Crystal record: TiSiGeNbO8 (I-4m2)

TiSiGeNbO8 was modelled from ScSi2NbO8 (I-4m2; itself made from HfSiO4 by substitution) by replacing 50% of the Si by Ge in an ordered pattern, then replacing Sc by Ti.

r2SCAN: meta-GGA DFT (VASP), gave the structure
PBEsol: plane-wave DFT (VASP), relaxed for itself
MACE-MPA-0: machine-learned potential, relaxed for itself

Computing times, on virtual CPUs of a shared Intel Xeon server
Method | k-points | One run
r2SCAN (VASP) | 7×7×7 | 4.5 min on 4 CPUs
PBEsol (VASP) | 7×7×7 | 3.5 min on 2 CPUs
revTPSS (VASP) | 7×7×7 | 8.6 min on 2 CPUs
MACE-MPA-0 | n/a | under 1 s on 1 CPU
One run is the wall time to compute the 12-atom cell from scratch, at fixed geometry with those k-points, plus any analysis of its bands, orbitals and charges, which differs between methods.

r2SCAN tends to overstate a metal's moments. r2SCAN often misses the gap of magnetic compounds like this one. Bulk TiSiGeNbO8 was computed with parallel spins. At its relaxed geometry under PBEsol, one antiparallel start ends about 35 meV per magnetic atom higher, and no other order was tried. That test may not hold for r2SCAN, which finds much larger moments.

Property | Method and value
Formation energy (eV/atom) | r2SCAN gives −2.658, PBEsol gives −2.497, MACE-MPA-0 gives −2.542
Spin moment per atom (μB) | r2SCAN gives 0.08, PBEsol gives 0.08
Volume per atom (Å³) | r2SCAN gives 10.65, PBEsol gives 10.57, MACE-MPA-0 gives 10.86
Bulk modulus (GPa) | MACE-MPA-0 gives 191

It has no band gap in r2SCAN, and the states at the Fermi level are mainly Ti d and Nb d.

At 0 K, MACE-MPA-0 finds no imaginary vibration at the zone centre.

data_TiSiGeNbO8
_symmetry_space_group_name_H-M 'I-4m2'
_symmetry_Int_Tables_number 119
_cell_length_a 6.526
_cell_length_b 6.526
_cell_length_c 6.001
_cell_angle_alpha 90
_cell_angle_beta 90
_cell_angle_gamma 90
loop_
_atom_site_label
_atom_site_fract_x
_atom_site_fract_y
_atom_site_fract_z
O1 0 0.1809 0.313
O2 0.3081 0 0.0511
Ge1 0.5 0 0.25
Si1 0 0 0.5
Ti1 0 0.5 0.25
Nb1 0 0 0